Relaxed structures: Co2MnGa

In Co2MnGa, one Mn atom in 8 was replaced by In, Sb or Au. All runs used one cell of 32 atoms, in which the atoms and the lattice relaxed.

In substituting for Mn in Co2MnGa (Fm-3m), 1 in 8, spin-polarized, relaxed in r2SCAN:
{"group": "Fm-3m", "cell": {"a": 11.459}, "sites": [["Co", "32f", 0.1253, 0.1253, 0.3747], ["Co", "32f", 0.1271, 0.1271, 0.1271], ["Ga", "8c", 0.25, 0.25, 0.25], ["Ga", "24e", 0, 0, 0.2556], ["In", "4a", 0, 0, 0], ["Mn", "4b", 0, 0, 0.5], ["Mn", "24d", 0, 0.25, 0.25]]}

In substituting for Mn in Co2MnGa (Fm-3m), 1 in 8, spin-polarized, relaxed in PBEsol:
{"group": "Fm-3m", "cell": {"a": 11.346}, "sites": [["Co", "32f", 0.1256, 0.1256, 0.3744], ["Co", "32f", 0.1287, 0.1287, 0.1287], ["Ga", "8c", 0.25, 0.25, 0.25], ["Ga", "24e", 0, 0, 0.2543], ["In", "4a", 0, 0, 0], ["Mn", "4b", 0, 0, 0.5], ["Mn", "24d", 0, 0.25, 0.25]]}

Sb substituting for Mn in Co2MnGa (Fm-3m), 1 in 8, spin-polarized, relaxed in r2SCAN:
{"group": "Fm-3m", "cell": {"a": 11.457}, "sites": [["Co", "32f", 0.1257, 0.1257, 0.3743], ["Co", "32f", 0.1257, 0.1257, 0.1257], ["Ga", "8c", 0.25, 0.25, 0.25], ["Ga", "24e", 0, 0, 0.2577], ["Mn", "4b", 0, 0, 0.5], ["Mn", "24d", 0, 0.25, 0.25], ["Sb", "4a", 0, 0, 0]]}

Sb substituting for Mn in Co2MnGa (Fm-3m), 1 in 8, spin-polarized, relaxed in PBEsol:
{"group": "Fm-3m", "cell": {"a": 11.361}, "sites": [["Co", "32f", 0.1259, 0.1259, 0.3741], ["Co", "32f", 0.1264, 0.1264, 0.1264], ["Ga", "8c", 0.25, 0.25, 0.25], ["Ga", "24e", 0, 0, 0.2575], ["Mn", "4b", 0, 0, 0.5], ["Mn", "24d", 0, 0.25, 0.25], ["Sb", "4a", 0, 0, 0]]}

Au substituting for Mn in Co2MnGa (Fm-3m), 1 in 8, spin-polarized, relaxed in r2SCAN:
{"group": "Fm-3m", "cell": {"a": 11.444}, "sites": [["Au", "4a", 0, 0, 0], ["Co", "32f", 0.1253, 0.1253, 0.3747], ["Co", "32f", 0.1263, 0.1263, 0.1263], ["Ga", "8c", 0.25, 0.25, 0.25], ["Ga", "24e", 0, 0, 0.2543], ["Mn", "4b", 0, 0, 0.5], ["Mn", "24d", 0, 0.25, 0.25]]}

Au substituting for Mn in Co2MnGa (Fm-3m), 1 in 8, spin-polarized, relaxed in PBEsol:
{"group": "Fm-3m", "cell": {"a": 11.345}, "sites": [["Au", "4a", 0, 0, 0], ["Co", "32f", 0.1254, 0.1254, 0.3746], ["Co", "32f", 0.1272, 0.1272, 0.1272], ["Ga", "8c", 0.25, 0.25, 0.25], ["Ga", "24e", 0, 0, 0.2537], ["Mn", "4b", 0, 0, 0.5], ["Mn", "24d", 0, 0.25, 0.25]]}
